Relaxed structures: HfSn2SiO8

In HfSn2SiO8, every Hf atom was replaced by Ge or Zr. Each began in the structure of HfSn2SiO8, and the atoms and the lattice relaxed within its symmetry.

ZrSn2SiO8 (Cmm2), relaxed in r2SCAN (VASP):
{"group": "Cmm2", "cell": {"a": 6.563, "b": 6.593, "c": 6.187}, "sites": [["O", "4d", 0.1935, 0, 0.7546], ["O", "4d", 0.2228, 0, 0.2514], ["O", "4e", 0, 0.3152, 0.0268], ["O", "4e", 0, 0.3176, 0.4685], ["Si", "2b", 0, 0.5, 0.2482], ["Sn", "2a", 0, 0, 0.0123], ["Sn", "2b", 0, 0.5, 0.7498], ["Zr", "2a", 0, 0, 0.4871]]}

GeSn2SiO8 (Cmm2), held on the lattice of HfSn2SiO8, relaxed in r2SCAN (VASP):
{"group": "Cmm2", "cell": {"a": 6.544, "b": 6.564, "c": 6.165}, "sites": [["Ge", "2a", 0, 0, 0.4883], ["O", "4d", 0.1846, 0, 0.7332], ["O", "4d", 0.2062, 0, 0.2653], ["O", "4e", 0, 0.3084, 0.4725], ["O", "4e", 0, 0.3195, 0.029], ["Si", "2b", 0, 0.5, 0.2572], ["Sn", "2a", 0, 0, 0.0104], ["Sn", "2b", 0, 0.5, 0.7439]]}
